Relaxed structures: GeTi2O6

In GeTi2O6, every Ge atom was replaced by C, Zr or Sn. Each began in the structure of GeTi2O6, and the atoms and the lattice relaxed within its symmetry.

ZrTi2O6 (C222), relaxed in PBE (VASP):
{"group": "C222", "cell": {"a": 5.819, "b": 10.408, "c": 6.5}, "sites": [["O", "4h", 0, 0.2187, 0.5], ["O", "8l", 0.1897, 0.3883, 0.1755], ["Ti", "4k", 0.25, 0.25, 0.338], ["Zr", "2b", 0, 0.5, 0]]}

SnTi2O6 (C222), held on the lattice of GeTi2O6, relaxed in PBE (VASP):
{"group": "C222", "cell": {"a": 5.702, "b": 9.76, "c": 6.221}, "sites": [["O", "4h", 0, 0.22, 0.5], ["O", "8l", 0.2219, 0.401, 0.1733], ["Sn", "2b", 0, 0.5, 0], ["Ti", "4k", 0.25, 0.25, 0.3342]]}
